Relaxed structures: AlSi11Ge12

A second Al atom was put on Si sites at different distances from the first, in Al-doped SiGe. All runs used one cell of 24 atoms, in which the atoms and the lattice relaxed.

AlSi11Ge12 (P3m1), relaxed in PBE (GPAW):
{"group": "P3m1", "cell": {"a": 7.951, "c": 9.777}, "sites": [["Al", "1a", 0, 0, 0.1759], ["Ge", "1b", "1/3", "2/3", 0.0924], ["Ge", "1b", "1/3", "2/3", 0.8392], ["Ge", "1c", "2/3", "1/3", 0.7371], ["Ge", "3d", 0.168, 0.336, 0.7446], ["Ge", "3d", 0.3361, 0.1681, 0.8336], ["Ge", "3d", 0.3361, 0.1681, 0.0863], ["Si", "1a", 0, 0, 0.425], ["Si", "1c", "2/3", "1/3", 0.4896], ["Si", "3d", 0.0005, 0.5003, 0.4152], ["Si", "3d", 0.167, 0.3339, 0.4959], ["Si", "3d", 0.5014, 0.0028, 0.1714]]}

AlSi5Ge6 (P3m1), close pair, relaxed in PBE (GPAW):
{"group": "P3m1", "cell": {"a": 8.008, "c": 9.754}, "sites": [["Al", "1a", 0, 0, 0.1658], ["Al", "1a", 0, 0, 0.4319], ["Ge", "1b", "1/3", "2/3", 0.0945], ["Ge", "1b", "1/3", "2/3", 0.8407], ["Ge", "1c", "2/3", "1/3", 0.7374], ["Ge", "3d", 0.1684, 0.3367, 0.7439], ["Ge", "3d", 0.3356, 0.1678, 0.8323], ["Ge", "3d", 0.3384, 0.1692, 0.0881], ["Si", "1c", "2/3", "1/3", 0.4888], ["Si", "3d", 0.0021, 0.501, 0.4172], ["Si", "3d", 0.1704, 0.3407, 0.4929], ["Si", "3d", 0.5012, 0.0025, 0.1725]]}

AlSi5Ge6 (Cm), middle pair, relaxed in PBE (GPAW):
{"group": "Cm", "cell": {"a": 13.794, "b": 8.007, "c": 9.799, "beta": 91.09}, "sites": [["Al", "2a", 0.1631, 0, 0.8218], ["Al", "2a", 0.5, 0.5, 0.5111], ["Ge", "2a", 0.0005, 0.5, 0.2627], ["Ge", "2a", 0.0028, 0, 0.2555], ["Ge", "2a", 0.3322, 0, 0.1692], ["Ge", "2a", 0.333, 0.5, 0.9069], ["Ge", "2a", 0.3338, 0, 0.9171], ["Ge", "2a", 0.335, 0.5, 0.1607], ["Ge", "4b", 0.0819, 0.2525, 0.1641], ["Ge", "4b", 0.082, 0.2545, 0.9114], ["Ge", "4b", 0.2513, 0.2541, 0.2557], ["Si", "2a", 0.1645, 0.5, 0.8258], ["Si", "2a", 0.1674, 0.5, 0.5828], ["Si", "2a", 0.1746, 0, 0.573], ["Si", "2a", 0.4984, 0, 0.5114], ["Si", "4b", 0.2514, 0.2509, 0.5052], ["Si", "4b", 0.4141, 0.2455, 0.8281], ["Si", "4b", 0.4167, 0.2458, 0.5864]]}

AlSi5Ge6 (Cm), far pair, relaxed in PBE (GPAW):
{"group": "Cm", "cell": {"a": 13.848, "b": 7.993, "c": 9.793, "beta": 90.68}, "sites": [["Al", "2a", 0.3328, 0, 0.4175], ["Al", "2a", 0.3337, 0.5, 0.1765], ["Ge", "2a", 0.001, 0, 0.7416], ["Ge", "2a", 0.0011, 0.5, 0.7369], ["Ge", "2a", 0.1636, 0.5, 0.0914], ["Ge", "2a", 0.1662, 0.5, 0.8394], ["Ge", "2a", 0.1666, 0, 0.0911], ["Ge", "2a", 0.1669, 0, 0.8363], ["Ge", "4b", 0.2488, 0.2506, 0.7451], ["Ge", "4b", 0.4171, 0.2487, 0.0847], ["Ge", "4b", 0.4185, 0.249, 0.8312], ["Si", "2a", 0.0035, 0.5, 0.4894], ["Si", "2a", 0.3311, 0.5, 0.4279], ["Si", "2a", 0.3355, 0, 0.1644], ["Si", "2a", 0.5, 0.5, 0.4929], ["Si", "4b", 0.0826, 0.2506, 0.1726], ["Si", "4b", 0.0837, 0.2509, 0.4175], ["Si", "4b", 0.2484, 0.253, 0.4962]]}
